Relaxed structures: TaWO4

In TaWO4 at 5 GPa, every Ta atom was replaced by V or Ir. Each began in the structure of TaWO4, and the atoms and the lattice relaxed at 5 GPa within its symmetry.

VWO4 (Cmmm), at 5 GPa, spin-polarized, relaxed in PBEsol (GPAW):
{"group": "Cmmm", "cell": {"a": 6.587, "b": 6.746, "c": 2.767}, "sites": [["O", "4g", 0.2078, 0.5, 0], ["O", "4j", 0, 0.214, 0.5], ["V", "2c", 0, 0.5, 0.5], ["W", "2a", 0, 0, 0]]}

IrWO4 (Cmmm), at 5 GPa, relaxed in PBEsol (GPAW):
{"group": "Cmmm", "cell": {"a": 6.484, "b": 6.631, "c": 2.99}, "sites": [["Ir", "2c", 0, 0.5, 0.5], ["O", "4g", 0.2042, 0.5, 0], ["O", "4j", 0, 0.2008, 0.5], ["W", "2a", 0, 0, 0]]}
